Relaxed structures: AlB5N6

In AlB5N6, every N atom was replaced by P or As. Each began in the structure of AlB5N6, and the atoms and the lattice relaxed within its symmetry.

AlB5P6 (Amm2), unstable to distortion according to a learned potential, relaxed in rev-vdW-DF2 (Quantum ESPRESSO):
{"group": "Amm2", "cell": {"a": 7.104, "b": 3.301, "c": 17.56}, "sites": [["Al", "2b", 0.5, 0, 0.0049], ["B", "2a", 0, 0, 0.3315], ["B", "2a", 0, 0, 0.6652], ["B", "2a", 0, 0, 0.9979], ["B", "2b", 0.5, 0, 0.3261], ["B", "2b", 0.5, 0, 0.6761], ["P", "2a", 0, 0, 0.2208], ["P", "2a", 0, 0, 0.5541], ["P", "2a", 0, 0, 0.8873], ["P", "2b", 0.5, 0, 0.1289], ["P", "2b", 0.5, 0, 0.4285], ["P", "2b", 0.5, 0, 0.7788]]}

AlB5As6 (Amm2), unstable to distortion according to a learned potential, relaxed in rev-vdW-DF2 (Quantum ESPRESSO) (doubtful):
{"group": "Amm2", "cell": {"a": 7.349, "b": 3.48, "c": 18.449}, "sites": [["Al", "2b", 0.5, 0, 0.0041], ["As", "2a", 0, 0, 0.2211], ["As", "2a", 0, 0, 0.5544], ["As", "2a", 0, 0, 0.8875], ["As", "2b", 0.5, 0, 0.1272], ["As", "2b", 0.5, 0, 0.4298], ["As", "2b", 0.5, 0, 0.7787], ["B", "2a", 0, 0, 0.3317], ["B", "2a", 0, 0, 0.6654], ["B", "2a", 0, 0, 0.9982], ["B", "2b", 0.5, 0, 0.3267], ["B", "2b", 0.5, 0, 0.6752]]}
